Relaxed structures: W3Ge

One point defect at a time was put into W3Ge: W vacancy; Ge-on-W antisite; H interstitial. The perfect cell has 32 atoms. Its lattice was held, and the atoms relaxed.

A neutral W vacancy in W3Ge (Pm-3n), 32-atom cell, relaxed in r2SCAN:
{"group": "I-4m2", "cell": {"a": 9.925, "c": 9.925}, "sites": [["Ge", "8i", 0, 0.2372, 0.8849], ["Ge", "8i", 0, 0.2464, 0.377], ["W", "2b", 0, 0, 0.5], ["W", "2c", 0, 0.5, 0.25], ["W", "2d", 0, 0.5, 0.75], ["W", "4e", 0, 0, 0.2386], ["W", "4f", 0, 0.5, 0.5001], ["W", "16j", 0.1245, 0.2518, 0.627], ["W", "16j", 0.1252, 0.2512, 0.1275]]}

A neutral W vacancy in W3Ge (Pm-3n), 32-atom cell, relaxed in PBEsol:
{"group": "I-4m2", "cell": {"a": 9.892, "c": 9.892}, "sites": [["Ge", "8i", 0, 0.237, 0.885], ["Ge", "8i", 0, 0.2463, 0.377], ["W", "2b", 0, 0, 0.5], ["W", "2c", 0, 0.5, 0.25], ["W", "2d", 0, 0.5, 0.75], ["W", "4e", 0, 0, 0.238], ["W", "4f", 0, 0.5, 0.5001], ["W", "16j", 0.1246, 0.2517, 0.6271], ["W", "16j", 0.1252, 0.2514, 0.1274]]}

A neutral Ge-on-W antisite in W3Ge (Pm-3n), 32-atom cell, relaxed in r2SCAN:
{"group": "I-4m2", "cell": {"a": 9.925, "c": 9.925}, "sites": [["Ge", "2d", 0, 0.5, 0.75], ["Ge", "8i", 0, 0.2493, 0.625], ["Ge", "8i", 0, 0.2534, 0.1244], ["W", "2a", 0, 0, 0], ["W", "2b", 0, 0, 0.5], ["W", "2c", 0, 0.5, 0.25], ["W", "4e", 0, 0, 0.2491], ["W", "4f", 0, 0.5, 0.5065], ["W", "16j", 0.1248, 0.2496, 0.375], ["W", "16j", 0.1257, 0.2454, 0.8753]]}

A neutral Ge-on-W antisite in W3Ge (Pm-3n), 32-atom cell, relaxed in PBEsol:
{"group": "I-4m2", "cell": {"a": 9.892, "c": 9.892}, "sites": [["Ge", "2d", 0, 0.5, 0.75], ["Ge", "8i", 0, 0.2494, 0.6249], ["Ge", "8i", 0, 0.2533, 0.1244], ["W", "2a", 0, 0, 0], ["W", "2b", 0, 0, 0.5], ["W", "2c", 0, 0.5, 0.25], ["W", "4e", 0, 0, 0.2491], ["W", "4f", 0, 0.5, 0.5061], ["W", "16j", 0.1247, 0.2496, 0.3749], ["W", "16j", 0.1256, 0.2456, 0.8755]]}

A neutral H interstitial in W3Ge (Pm-3n), 32-atom cell, relaxed in r2SCAN:
{"group": "R3", "cell": {"a": 14.036, "c": 8.595}, "sites": [["Ge", "3a", 0, 0, 0.0092], ["Ge", "3a", 0, 0, 0.4883], ["Ge", "9b", 0.0004, 0.5006, 0.9986], ["Ge", "9b", 0.1665, 0.8328, 0.8322], ["H", "3a", 0, 0, 0.7488], ["W", "9b", 0, 0.8735, 0.2487], ["W", "9b", 0, 0.625, 0.7487], ["W", "9b", 0.0416, 0.8331, 0.5817], ["W", "9b", 0.0418, 0.209, 0.0829], ["W", "9b", 0.0419, 0.3333, 0.5821], ["W", "9b", 0.1293, 0, 0.7487], ["W", "9b", 0.1662, 0.4577, 0.0813], ["W", "9b", 0.1664, 0.7083, 0.5824]]}

A neutral H interstitial in W3Ge (Pm-3n), 32-atom cell, relaxed in PBEsol:
{"group": "R3", "cell": {"a": 13.989, "c": 8.566}, "sites": [["Ge", "3a", 0, 0, 0.0086], ["Ge", "3a", 0, 0, 0.4889], ["Ge", "9b", 0.0005, 0.5007, 0.9986], ["Ge", "9b", 0.1665, 0.8327, 0.8322], ["H", "3a", 0, 0, 0.7488], ["W", "9b", 0, 0.625, 0.7487], ["W", "9b", 0, 0.8735, 0.2487], ["W", "9b", 0.0415, 0.8331, 0.5817], ["W", "9b", 0.0417, 0.2089, 0.0829], ["W", "9b", 0.0418, 0.3333, 0.5821], ["W", "9b", 0.1298, 0, 0.7487], ["W", "9b", 0.1661, 0.4577, 0.0812], ["W", "9b", 0.1664, 0.7082, 0.5824]]}
